Trigonal Sr3CaPt2Pd from first principles

Sr3CaPt2Pd was derived from Ca4Pt2Pd (R-3m) by replacing 75% of the Ca by Sr in an ordered pattern.

How was it computed?
The geometry is from r2SCAN (our DFT code, 500 eV cutoff) under symmetry constraints. Values from PBEsol (our DFT code), the machine-learned potential PET-OMat-S and SOGGA11 (VASP) follow a separate relaxation.

Computing times, on virtual CPUs of a shared AMD EPYC server
Method | k-points | One run
r2SCAN (our DFT code) | 9×9×9 | 2.8 min on 1 CPU
PBEsol (our DFT code) | 9×9×9 | 1.7 min on 1 CPU
SOGGA11 (VASP) | 9×9×9 | not given
r2SCAN+SOC (our DFT code) | 9×9×9 | 2.2 min on 4 CPUs
PET-OMat-S | n/a | 1 s on 1 CPU
One run is the wall time to compute the 7-atom cell from scratch, at fixed geometry with those k-points, plus any analysis of its bands, orbitals and charges, which differs between methods.

SOGGA11 is a GGA of the Minnesota family, which keeps the gradient expansion to second order and was otherwise fitted to molecules. The density of states is a broadened average over interpolated bands, and can be 20% or more from the value at the Fermi level itself.

Where are the atoms?
Trigonal, R3m (No. 160, hexagonal axes), with a = 5.154 Å, c = 24.900 Å
Sr 3a (0, 0, 0.8733), 3a (0, 0, 0.6248), 3a (0, 0, 0.3770)
Ca 3a (0, 0, 0.1239)
Pd 3a (0, 0, 0.0033)
Pt 3a (0, 0, 0.7510), 3a (0, 0, 0.2468)

What does the calculation predict?
Formation energy (eV/atom): r2SCAN gives −0.732, PBEsol gives −0.623, PET-OMat-S gives −0.677, SOGGA11 gives −0.485
Volume per atom (Å³): r2SCAN gives 27.28, PBEsol gives 26.31, PET-OMat-S gives 27.98, SOGGA11 gives 29.34
Bulk modulus (GPa): r2SCAN gives 48, PBEsol gives 49, PET-OMat-S gives 42
Density of states within 0.4 eV of E_F (states/eV per atom): r2SCAN gives 0.32, PBEsol gives 0.32, SOGGA11 gives 0.38
Shear modulus (GPa): r2SCAN gives 21, PBEsol gives 21, PET-OMat-S gives 18
Debye temperature from elasticity (K): r2SCAN gives 191, PBEsol gives 191, PET-OMat-S gives 181

It has no band gap in r2SCAN.

What is known of its stability?
At 0 K, PBEsol finds no imaginary vibration at the zone centre. Its r2SCAN energy of mixing from Ca4Pt2Pd and Sr4Pt2Pd in the R-3m structure is +19 meV/atom.